Computed properties of MnFe8Pt2Pd (Amm2)

The starting structure is that of Fe3Pt (Pm-3m), with 1/9 of the Fe replaced by Mn and 1/3 of the Pt replaced by Pd in one ordered arrangement.

The geometry is from r2SCAN (our DFT code, 500 eV cutoff) under symmetry constraints. Single-point runs followed with the hybrid HSE06 (our DFT code). Values from PBEsol (our DFT code) follow a separate relaxation.

Computing times, on virtual CPUs of a shared AMD EPYC server
Method | k-points | One run
r2SCAN (our DFT code) | 9×7×7 | 2.6 min on 4 CPUs
r2SCAN (VASP) | 9×7×7 | not given
PBEsol (our DFT code) | 9×7×7 | 2.7 min on 2 CPUs
r2SCAN+rVV10 (our DFT code) | 9×7×7 | 2.5 min on 2 CPUs
HSE06 (our DFT code) | 9×7×7 | 3.6 min on 16 CPUs
One run is the wall time to compute the 12-atom cell from scratch, at fixed geometry with those k-points, plus any analysis of its bands, orbitals and charges, which differs between methods.

r2SCAN tends to overstate a metal's moments. The formation energy's elemental references include antiferromagnetic fcc Mn. HSE06 tends to make a metal's bands too wide and its moments too large, so a GGA is often nearer to measurement. The density of states is a broadened average over interpolated bands, and can be 20% or more from the value at the Fermi level itself. Bulk MnFe8Pt2Pd was computed with parallel spins. At its relaxed geometry under PBEsol, the lower of two antiparallel starts ends about 35 meV per magnetic atom lower, so the moment, gap and stability given are not the ground state's. That test may not hold for r2SCAN, which finds much larger moments.

Orthorhombic, Amm2 (No. 38), with a = 3.959 Å, b = 5.201 Å, c = 15.523 Å
Mn 2a (0, 0, 0.1670)
Fe 4e (1/2, 0.252, 0.4170), 4e (1/2, 0.252, 0.0807), 2a (0, 0, 0.4999), 4e (1/2, 0.253, 0.2521), 2a (0, 0, 0.8332)
Pd 2a (0, 0, 0.9989)
Pt 2a (0, 0, 0.6653), 2a (0, 0, 0.3360)

Property | r2SCAN | HSE06 | PBEsol
Formation energy (eV/atom) | −0.125 | n/a | 0.034
Spin moment per atom (μB) | 2.41 | 2.51 | 2.09
Volume per atom (Å³) | 13.32 | n/a | 12.51
Density of states within 0.4 eV of E_F (states/eV per atom) | 0.73 | 0.34 | 1.24
Highest phonon at Γ (cm⁻¹) | n/a | n/a | 290

It has no band gap in r2SCAN, and the states at the Fermi level are mainly Fe d. It has none in HSE06 either.

At 0 K, PBEsol finds it unstable in this magnetic order.